Relaxed structures: Si3N4

A uniaxial stress strained Si3N4 along [1-100]. Positive strain is tensile. The atoms and the rest of the lattice relaxed, so that the only stress is the imposed one.

Si3N4 (P63/m), +1.2% uniaxial strain along [1-100], relaxed in PBE (Quantum ESPRESSO):
{"group": "P2_1/m", "cell": {"a": 7.626, "b": 2.923, "c": 7.724, "beta": 119.57}, "sites": [["N", "2e", 0.03, 0.75, 0.7009], ["N", "2e", 0.3015, 0.75, 0.3332], ["N", "2e", 0.3278, 0.25, 0.0309], ["N", "2e", 0.334, 0.25, 0.6682], ["Si", "2e", 0.1748, 0.25, 0.7706], ["Si", "2e", 0.2332, 0.25, 0.4097], ["Si", "2e", 0.4049, 0.75, 0.1751]]}

Si3N4 (P63/m), +1.2% uniaxial strain along [1-100], relaxed in r2SCAN (VASP):
{"group": "P2_1/m", "cell": {"a": 7.568, "b": 2.901, "c": 7.665, "beta": 119.58}, "sites": [["N", "2e", 0.0304, 0.75, 0.7009], ["N", "2e", 0.3013, 0.75, 0.3335], ["N", "2e", 0.328, 0.25, 0.0312], ["N", "2e", 0.3341, 0.25, 0.6682], ["Si", "2e", 0.1752, 0.25, 0.771], ["Si", "2e", 0.2327, 0.25, 0.4096], ["Si", "2e", 0.4048, 0.75, 0.1755]]}

Si3N4 (P63/m), +2.4% uniaxial strain along [1-100], relaxed in PBE (Quantum ESPRESSO):
{"group": "P2_1/m", "cell": {"a": 7.588, "b": 2.919, "c": 7.784, "beta": 119.15}, "sites": [["N", "2e", 0.0292, 0.75, 0.7011], ["N", "2e", 0.3036, 0.75, 0.3362], ["N", "2e", 0.3258, 0.25, 0.031], ["N", "2e", 0.3346, 0.25, 0.6696], ["Si", "2e", 0.1746, 0.25, 0.7723], ["Si", "2e", 0.235, 0.25, 0.4129], ["Si", "2e", 0.4038, 0.75, 0.1753]]}

Si3N4 (P63/m), +2.4% uniaxial strain along [1-100], relaxed in r2SCAN (VASP):
{"group": "P2_1/m", "cell": {"a": 7.53, "b": 2.898, "c": 7.723, "beta": 119.16}, "sites": [["N", "2e", 0.0297, 0.75, 0.701], ["N", "2e", 0.3034, 0.75, 0.3365], ["N", "2e", 0.3259, 0.25, 0.0313], ["N", "2e", 0.3347, 0.25, 0.6697], ["Si", "2e", 0.1749, 0.25, 0.7727], ["Si", "2e", 0.2345, 0.25, 0.4129], ["Si", "2e", 0.4036, 0.75, 0.1757]]}

Si3N4 (P63/m), +3.6% uniaxial strain along [1-100], relaxed in PBE (Quantum ESPRESSO):
{"group": "P2_1/m", "cell": {"a": 7.551, "b": 2.916, "c": 7.843, "beta": 118.74}, "sites": [["N", "2e", 0.0286, 0.75, 0.7014], ["N", "2e", 0.3056, 0.75, 0.3389], ["N", "2e", 0.3239, 0.25, 0.0312], ["N", "2e", 0.3352, 0.25, 0.6709], ["Si", "2e", 0.1744, 0.25, 0.774], ["Si", "2e", 0.2367, 0.25, 0.4159], ["Si", "2e", 0.4028, 0.75, 0.1755]]}

Si3N4 (P63/m), +3.6% uniaxial strain along [1-100], relaxed in r2SCAN (VASP):
{"group": "P2_1/m", "cell": {"a": 7.494, "b": 2.895, "c": 7.782, "beta": 118.74}, "sites": [["N", "2e", 0.029, 0.75, 0.7013], ["N", "2e", 0.3053, 0.75, 0.3392], ["N", "2e", 0.324, 0.25, 0.0315], ["N", "2e", 0.3353, 0.25, 0.671], ["Si", "2e", 0.1747, 0.25, 0.7743], ["Si", "2e", 0.2362, 0.25, 0.4159], ["Si", "2e", 0.4025, 0.75, 0.1759]]}

Si3N4 (P63/m), +3.6% uniaxial strain along [1-100], relaxed in PBEsol (SIESTA):
{"group": "P2_1/m", "cell": {"a": 7.525, "b": 2.906, "c": 7.818, "beta": 118.72}, "sites": [["N", "2e", 0.0256, 0.75, 0.6986], ["N", "2e", 0.3089, 0.75, 0.3397], ["N", "2e", 0.3234, 0.25, 0.0287], ["N", "2e", 0.3353, 0.25, 0.6715], ["Si", "2e", 0.1715, 0.25, 0.7713], ["Si", "2e", 0.2402, 0.25, 0.4171], ["Si", "2e", 0.4028, 0.75, 0.173]]}

Si3N4 (P63/m), +3.6% uniaxial strain along [1-100], other dimensions held, relaxed in PBE (Quantum ESPRESSO):
{"group": "P2_1/m", "cell": {"a": 7.665, "b": 2.927, "c": 7.873, "beta": 119.13}, "sites": [["N", "2e", 0.0302, 0.75, 0.7017], ["N", "2e", 0.3029, 0.75, 0.3362], ["N", "2e", 0.3262, 0.25, 0.0318], ["N", "2e", 0.3347, 0.25, 0.6694], ["Si", "2e", 0.1761, 0.25, 0.7734], ["Si", "2e", 0.2337, 0.25, 0.4128], ["Si", "2e", 0.404, 0.75, 0.1766]]}

Si3N4 (P63/m), +3.6% uniaxial strain along [1-100], other dimensions held, relaxed in r2SCAN (VASP):
{"group": "P2_1/m", "cell": {"a": 7.606, "b": 2.905, "c": 7.812, "beta": 119.13}, "sites": [["N", "2e", 0.0305, 0.75, 0.7016], ["N", "2e", 0.3028, 0.75, 0.3365], ["N", "2e", 0.3264, 0.25, 0.032], ["N", "2e", 0.3348, 0.25, 0.6695], ["Si", "2e", 0.1764, 0.25, 0.7736], ["Si", "2e", 0.2334, 0.25, 0.4128], ["Si", "2e", 0.4038, 0.75, 0.1769]]}

Si3N4 (P63/m), +3.6% uniaxial strain along [1-100], other dimensions held, relaxed in PBEsol (SIESTA):
{"group": "P2_1/m", "cell": {"a": 7.643, "b": 2.916, "c": 7.85, "beta": 119.13}, "sites": [["N", "2e", 0.0274, 0.75, 0.6989], ["N", "2e", 0.306, 0.75, 0.3367], ["N", "2e", 0.3261, 0.25, 0.0292], ["N", "2e", 0.3347, 0.25, 0.6697], ["Si", "2e", 0.1734, 0.25, 0.7706], ["Si", "2e", 0.2369, 0.25, 0.4137], ["Si", "2e", 0.4043, 0.75, 0.1741]]}
